Computed properties of ZnNi5V4O16 (C2/m)

ZnNi5V4O16 was derived from Zn3V2O8 (Cmce) by replacing 83.3% of the Zn by Ni in an ordered pattern.

HSE06: hybrid DFT, gave the structure
r2SCAN: meta-GGA DFT, relaxed for itself
MACE-MPA-0: machine-learned potential, relaxed for itself

Computing times, on virtual CPUs of a shared AMD EPYC server
Method | k-points | One run
HSE06 | 3×3×2 | 87 s on 4 CPUs
r2SCAN | 4×4×3 | 89 s on 2 CPUs
MACE-MPA-0 | n/a | under 1 s on 1 CPU
PBEsol+DMFT (w2dynamics) | 6×6×4 | not given
One run is the wall time to compute the 26-atom cell from scratch, at fixed geometry with those k-points, plus any analysis of its bands, orbitals and charges, which differs between methods. Semilocal runs correct the energies, forces and stresses of HSE06 for a coarse k-mesh, and a single run's time leaves them out. DMFT's k-points and times are for primitive cells, which can have fewer atoms, and one run covers its bands and all the iterations of its loop.

The HSE06 k-mesh is coarse, which can put its gap about 0.05 eV off. Bulk ZnNi5V4O16 was computed with parallel spins. At its relaxed geometry under PBEsol, the lower of two antiparallel starts ends within 15 meV per magnetic atom, so the true order is left open.

Monoclinic, C2/m (No. 12), with a = 11.381 Å, b = 5.972 Å, c = 8.236 Å, β = 90.0°
O 4i (0.0005, 0, 0.245), 4i (0.5005, 0, 0.253), 4i (0.7507, 0, 0.226), 4i (0.2519, 0, 0.272), 8j (0.1201, 0.227, 0.500), 8j (0.1180, 0.270, 0.000)
V 4i (0.1245, 0, 0.380), 4i (0.6235, 0, 0.118)
Ni 2a (0, 0, 0), 8j (0.3694, 0.251, 0.250)
Zn 2d (0, 1/2, 1/2)

V has 4 O at 1.68 to 1.80 Å; Zn has 6 O at 2.03 to 2.13 Å; Ni has 6 O at 2.02 to 2.11 Å.

At 0 K, HSE06 finds no imaginary vibration at the zone centre.

Property | HSE06 | r2SCAN | MACE-MPA-0
Band gap (eV) | 3.77 | 1.79 | n/a
Formation energy (eV/atom) | −2.038 | −2.000 | n/a
Spin moment per atom (μB) | 0.38 | 0.38 | n/a
Volume per atom (Å³) | 10.77 | 10.62 | 11.31
Bulk modulus (GPa) | n/a | n/a | 120
Harmonic-mean hole mass (m_e) | n/a | 1.78 | n/a

PBEsol in a DFT program disagrees on the band gap, giving 0.50 eV. Dynamical mean-field theory (PBEsol+DMFT in w2dynamics; U = 8.9 eV and J = 0.93 eV on Ni d; a static U of 8 eV on O p) describes the paramagnet at 600 K. Such results depend on U and J, and a gap is typically 0.6 eV off. The paramagnet is an insulator, whose states are 43% Ni d just below the gap and 3% just above. It has a gap of about 3.0 eV and unscreened d moments of up to 1.8 μB.